Orthorhombic Hf3MoN2 from first principles

This crystal was modelled from Hf3ZrN2 (Amm2; itself made from Hf2N by substitution) by replacing Zr by Mo.

Method
Structure relaxed by PBE in the program Quantum ESPRESSO. Relaxed separately: the machine-learned potential PET-OMat-S.

Computing times, on virtual CPUs of a shared server
Method | k-points | One run
PBE (Quantum ESPRESSO) | 11×7×7 | 2.3 min on 8 CPUs
r2SCAN (VASP) | 11×7×7 | not given
PET-OMat-S | n/a | under 1 s on 1 CPU
One run is the wall time to compute the 6-atom cell from scratch, at fixed geometry with those k-points, plus any analysis of its bands, orbitals and charges, which differs between methods.

A machine-learned potential finds that this structure, once disturbed, distorts and gains at least 6 meV per atom. The density of states is a broadened average over interpolated bands, and can be 20% or more from the value at the Fermi level itself.

Structure
Orthorhombic, Amm2 (No. 38), with a = 3.222 Å, b = 7.529 Å, c = 7.243 Å
N 2a (0, 0, 0.004), 2b (1/2, 0, 0.493)
Mo 2a (0, 0, 0.294)
Hf 2a (0, 0, 0.705), 4e (1/2, 0.209, 0.002)

Properties
Property | Method and value
Formation energy (eV/atom) | PBE gives −1.004, PET-OMat-S gives −1.050
Volume per atom (Å³) | PBE gives 14.64, PET-OMat-S gives 14.62
Density of states at E_F (states/eV per atom) | PBE gives 0.48

It has no band gap in PBE, and the states at the Fermi level are mainly Hf d and Mo d.

Stability
At 0 K, PET-OMat-S finds it unstable, with imaginary vibration at the zone centre (down to 40i cm⁻¹).